Relaxed structures: HfZrSi2

Biaxial strain was applied to HfZrSi2 in the (010) plane. Positive strain is tensile. Indices refer to the conventional cell of the ordered crystal (Pmc21). The atoms and the rest of the lattice relaxed, so that the only stress is the imposed one.

HfZrSi2 (Pmc21), -0.8% biaxial strain in the (010) plane, relaxed in PBE (Quantum ESPRESSO):
{"group": "Pmc2_1", "cell": {"a": 3.767, "b": 5.308, "c": 6.906}, "sites": [["Hf", "2b", 0.5, 0.3747, 0.3256], ["Si", "2a", 0, 0.3886, 0.0434], ["Si", "2b", 0.5, 0.1123, 0.9567], ["Zr", "2a", 0, 0.1255, 0.6744]]}

HfZrSi2 (Pmc21), +0.8% biaxial strain in the (010) plane, relaxed in PBE (Quantum ESPRESSO):
{"group": "Pmc2_1", "cell": {"a": 3.828, "b": 5.264, "c": 7.017}, "sites": [["Hf", "2b", 0.5, 0.3766, 0.3229], ["Si", "2a", 0, 0.3902, 0.0425], ["Si", "2b", 0.5, 0.1108, 0.9575], ["Zr", "2a", 0, 0.1235, 0.677]]}

HfZrSi2 (Pmc21), +1.6% biaxial strain in the (010) plane, relaxed in PBE (Quantum ESPRESSO):
{"group": "Pmc2_1", "cell": {"a": 3.858, "b": 5.243, "c": 7.073}, "sites": [["Hf", "2b", 0.5, 0.3775, 0.3216], ["Si", "2a", 0, 0.3911, 0.042], ["Si", "2b", 0.5, 0.11, 0.958], ["Zr", "2a", 0, 0.1224, 0.6784]]}

HfZrSi2 (Pmc21), +1.6% biaxial strain in the (010) plane, other dimensions held, relaxed in PBE (Quantum ESPRESSO):
{"group": "Pmc2_1", "cell": {"a": 3.858, "b": 5.286, "c": 7.073}, "sites": [["Hf", "2b", 0.5, 0.3771, 0.3224], ["Si", "2a", 0, 0.3907, 0.0425], ["Si", "2b", 0.5, 0.1104, 0.9575], ["Zr", "2a", 0, 0.123, 0.6776]]}
